Relaxed structures: Ti2C

One point defect at a time was put into Ti2C: C vacancy; C interstitial. The perfect cell has 24 atoms. Its lattice was held, and the atoms relaxed.

A neutral C vacancy in Ti2C (Fd-3m), 24-atom cell, relaxed in PBEsol (GPAW):
{"group": "P2/m", "cell": {"a": 6.046, "b": 6.046, "c": 8.55, "beta": 90.0}, "sites": [["C", "1d", 0.5, 0, 0], ["C", "1f", 0, 0.5, 0.5], ["C", "1h", 0.5, 0.5, 0.5], ["C", "4o", 0.2467, 0.249, 0.2481], ["Ti", "2m", 0.0064, 0, 0.2416], ["Ti", "2m", 0.486, 0, 0.2422], ["Ti", "2n", 0.0074, 0.5, 0.253], ["Ti", "2n", 0.4851, 0.5, 0.2549], ["Ti", "4o", 0.249, 0.2612, 0.4924], ["Ti", "4o", 0.2528, 0.2441, 0.0026]]}

A neutral C interstitial in Ti2C (Fd-3m), 24-atom cell, relaxed in PBEsol (GPAW):
{"group": "P2/m", "cell": {"a": 6.046, "b": 6.046, "c": 8.55, "beta": 90.0}, "sites": [["C", "1a", 0, 0, 0], ["C", "1c", 0, 0, 0.5], ["C", "1d", 0.5, 0, 0], ["C", "1f", 0, 0.5, 0.5], ["C", "1h", 0.5, 0.5, 0.5], ["C", "4o", 0.2538, 0.252, 0.2475], ["Ti", "2m", 0.0148, 0, 0.251], ["Ti", "2m", 0.4904, 0, 0.2424], ["Ti", "2n", 0.0133, 0.5, 0.2533], ["Ti", "2n", 0.4927, 0.5, 0.2574], ["Ti", "4o", 0.2431, 0.2557, 0.4927], ["Ti", "4o", 0.2487, 0.2383, 0.0037]]}
